Sr4Cu2Al3 (C2/m)

The starting structure is a calculated one from the Alexandria database (agm005617797).

We optimised the atoms and lattice with plane-wave PBEsol, keeping the symmetry. We then ran the hybrid HSE06 on the result. For comparison we relaxed it with the machine-learned potential PET-OMat-S and r2SCAN.

Computing times, on virtual CPUs of a shared AMD EPYC server
Method | k-points | One run
PBEsol | 8×5×8 | 91 s on 1 CPU
r2SCAN | 8×5×8 | 78 s on 1 CPU
HSE06 | 8×5×8 | 82 s on 12 CPUs
PET-OMat-S | n/a | under 1 s on 1 CPU
One run is the wall time to compute the 9-atom cell from scratch, at fixed geometry with those k-points, plus any analysis of its bands, orbitals and charges, which differs between methods.

HSE06 tends to make a metal's bands too wide and its moments too large, so a GGA is often nearer to measurement. The density of states is a broadened average over interpolated bands, and can be 20% or more from the value at the Fermi level itself.

data_Sr4Cu2Al3
_symmetry_space_group_name_H-M 'C2/m'
_symmetry_Int_Tables_number 12
_cell_length_a 16.695
_cell_length_b 4.009
_cell_length_c 7.723
_cell_angle_alpha 90
_cell_angle_beta 108.65
_cell_angle_gamma 90
loop_
_atom_site_label
_atom_site_fract_x
_atom_site_fract_y
_atom_site_fract_z
Al1 0 0 0
Al2 0.0941 0 0.7653
Cu1 0.4181 0 0.0436
Sr1 0.2335 0 0.1932
Sr2 0.5788 0 0.3879

At 0 K, PBEsol finds no imaginary vibration at the zone centre.

Formation energy (eV/atom): PBEsol gives −0.140, PET-OMat-S gives −0.143, r2SCAN gives −0.162
Volume per atom (Å³): PBEsol gives 27.21, PET-OMat-S gives 28.32, r2SCAN gives 28.32
Bulk modulus (GPa): PBEsol gives 31, PET-OMat-S gives 27, r2SCAN gives 30
Density of states at E_F (states/eV per atom): PBEsol gives 0.67, HSE06 gives 0.51, r2SCAN gives 0.62
Shear modulus (GPa): PBEsol gives 18, PET-OMat-S gives 14, r2SCAN gives 18
Debye temperature from elasticity (K): PBEsol gives 239, PET-OMat-S gives 214, r2SCAN gives 238
Highest phonon at Γ (cm⁻¹): PBEsol gives 302, PET-OMat-S gives 288, r2SCAN gives 306

It has no band gap in PBEsol. It has none in HSE06 either.